Relaxed structures: Mg2ZnHgSSe3

Hydrostatic pressure was applied to Mg2ZnHgSSe3. The atoms and the lattice relaxed at each pressure.

Mg2ZnHgSSe3 (Pm), relaxed in HSE06 (VASP):
{"group": "Pm", "cell": {"a": 6.76, "b": 4.15, "c": 7.216, "beta": 90.02}, "sites": [["Hg", "1a", 0.4872, 0, 0.663], ["Mg", "1a", 0.0079, 0, 0.3396], ["Mg", "1b", 0.0105, 0.5, 0.8281], ["S", "1a", 0.1054, 0, 0.6665], ["Se", "1a", 0.6239, 0, 0.3185], ["Se", "1b", 0.1343, 0.5, 0.1669], ["Se", "1b", 0.6284, 0.5, 0.8495], ["Zn", "1b", 0.4989, 0.5, 0.1679]]}

Mg2ZnHgSSe3 (Pm), relaxed in r2SCAN (VASP):
{"group": "Pm", "cell": {"a": 6.76, "b": 4.136, "c": 7.209, "beta": 90.04}, "sites": [["Hg", "1a", 0.4871, 0, 0.662], ["Mg", "1a", 0.0079, 0, 0.3393], ["Mg", "1b", 0.0107, 0.5, 0.8287], ["S", "1a", 0.1038, 0, 0.6662], ["Se", "1a", 0.6242, 0, 0.3167], ["Se", "1b", 0.1356, 0.5, 0.167], ["Se", "1b", 0.6292, 0.5, 0.8521], ["Zn", "1b", 0.498, 0.5, 0.1681]]}

Mg2ZnHgSSe3 (Pm), at 1 GPa, relaxed in HSE06 (VASP):
{"group": "Pm", "cell": {"a": 6.72, "b": 4.125, "c": 7.176, "beta": 90.04}, "sites": [["Hg", "1a", 0.4867, 0, 0.6629], ["Mg", "1a", 0.0078, 0, 0.3394], ["Mg", "1b", 0.0107, 0.5, 0.8282], ["S", "1a", 0.1048, 0, 0.6665], ["Se", "1a", 0.6243, 0, 0.3184], ["Se", "1b", 0.1342, 0.5, 0.1669], ["Se", "1b", 0.6289, 0.5, 0.8497], ["Zn", "1b", 0.4991, 0.5, 0.1681]]}

Mg2ZnHgSSe3 (Pm), at 1 GPa, relaxed in PBEsol (VASP):
{"group": "Pm", "cell": {"a": 6.682, "b": 4.104, "c": 7.147, "beta": 90.04}, "sites": [["Hg", "1a", 0.4867, 0, 0.6622], ["Mg", "1a", 0.0078, 0, 0.3394], ["Mg", "1b", 0.0118, 0.5, 0.8285], ["S", "1a", 0.105, 0, 0.6664], ["Se", "1a", 0.6225, 0, 0.3169], ["Se", "1b", 0.136, 0.5, 0.167], ["Se", "1b", 0.6279, 0.5, 0.8513], ["Zn", "1b", 0.4989, 0.5, 0.1683]]}

Mg2ZnHgSSe3 (Pm), at 1 GPa, relaxed in r2SCAN (VASP):
{"group": "Pm", "cell": {"a": 6.72, "b": 4.112, "c": 7.17, "beta": 90.08}, "sites": [["Hg", "1a", 0.486, 0, 0.6618], ["Mg", "1a", 0.008, 0, 0.339], ["Mg", "1b", 0.0108, 0.5, 0.8289], ["S", "1a", 0.1029, 0, 0.6662], ["Se", "1a", 0.6246, 0, 0.3168], ["Se", "1b", 0.1359, 0.5, 0.1669], ["Se", "1b", 0.6295, 0.5, 0.852], ["Zn", "1b", 0.4988, 0.5, 0.1683]]}

Mg2ZnHgSSe3 (Pm), at 2 GPa, relaxed in HSE06 (VASP):
{"group": "Pm", "cell": {"a": 6.683, "b": 4.102, "c": 7.138, "beta": 90.06}, "sites": [["Hg", "1a", 0.4861, 0, 0.6627], ["Mg", "1a", 0.0079, 0, 0.3393], ["Mg", "1b", 0.0109, 0.5, 0.8284], ["S", "1a", 0.1042, 0, 0.6665], ["Se", "1a", 0.6246, 0, 0.3183], ["Se", "1b", 0.1342, 0.5, 0.1669], ["Se", "1b", 0.6293, 0.5, 0.8498], ["Zn", "1b", 0.4993, 0.5, 0.1682]]}

Mg2ZnHgSSe3 (Pm), at 2 GPa, relaxed in PBEsol (VASP):
{"group": "Pm", "cell": {"a": 6.644, "b": 4.081, "c": 7.11, "beta": 90.06}, "sites": [["Hg", "1a", 0.4863, 0, 0.662], ["Mg", "1a", 0.0078, 0, 0.3394], ["Mg", "1b", 0.012, 0.5, 0.8287], ["S", "1a", 0.1043, 0, 0.6664], ["Se", "1a", 0.6229, 0, 0.3168], ["Se", "1b", 0.1359, 0.5, 0.167], ["Se", "1b", 0.6284, 0.5, 0.8514], ["Zn", "1b", 0.499, 0.5, 0.1684]]}

Mg2ZnHgSSe3 (Pm), at 2 GPa, relaxed in r2SCAN (VASP):
{"group": "Pm", "cell": {"a": 6.683, "b": 4.09, "c": 7.134, "beta": 90.11}, "sites": [["Hg", "1a", 0.485, 0, 0.6617], ["Mg", "1a", 0.0081, 0, 0.3387], ["Mg", "1b", 0.0108, 0.5, 0.8291], ["S", "1a", 0.1021, 0, 0.6661], ["Se", "1a", 0.6251, 0, 0.317], ["Se", "1b", 0.1361, 0.5, 0.1669], ["Se", "1b", 0.6297, 0.5, 0.852], ["Zn", "1b", 0.4996, 0.5, 0.1685]]}

Mg2ZnHgSSe3 (Pm), at 4 GPa, relaxed in HSE06 (VASP):
{"group": "Pm", "cell": {"a": 6.615, "b": 4.061, "c": 7.072, "beta": 90.09}, "sites": [["Hg", "1a", 0.4852, 0, 0.6623], ["Mg", "1a", 0.008, 0, 0.3391], ["Mg", "1b", 0.0114, 0.5, 0.8287], ["S", "1a", 0.1031, 0, 0.6665], ["Se", "1a", 0.6253, 0, 0.3181], ["Se", "1b", 0.1341, 0.5, 0.1669], ["Se", "1b", 0.63, 0.5, 0.85], ["Zn", "1b", 0.4995, 0.5, 0.1683]]}

Mg2ZnHgSSe3 (Pm), at 4 GPa, relaxed in PBEsol (VASP):
{"group": "Pm", "cell": {"a": 6.575, "b": 4.04, "c": 7.045, "beta": 90.1}, "sites": [["Hg", "1a", 0.4854, 0, 0.6614], ["Mg", "1a", 0.008, 0, 0.3393], ["Mg", "1b", 0.0126, 0.5, 0.8291], ["S", "1a", 0.103, 0, 0.6665], ["Se", "1a", 0.6236, 0, 0.3166], ["Se", "1b", 0.1356, 0.5, 0.1671], ["Se", "1b", 0.6291, 0.5, 0.8515], ["Zn", "1b", 0.4993, 0.5, 0.1684]]}

Mg2ZnHgSSe3 (Pm), at 4 GPa, relaxed in r2SCAN (VASP):
{"group": "Pm", "cell": {"a": 6.617, "b": 4.049, "c": 7.068, "beta": 90.16}, "sites": [["Hg", "1a", 0.4835, 0, 0.661], ["Mg", "1a", 0.0082, 0, 0.3387], ["Mg", "1b", 0.0112, 0.5, 0.8299], ["S", "1a", 0.1008, 0, 0.6665], ["Se", "1a", 0.6258, 0, 0.3168], ["Se", "1b", 0.1364, 0.5, 0.1672], ["Se", "1b", 0.6304, 0.5, 0.8518], ["Zn", "1b", 0.5002, 0.5, 0.1682]]}
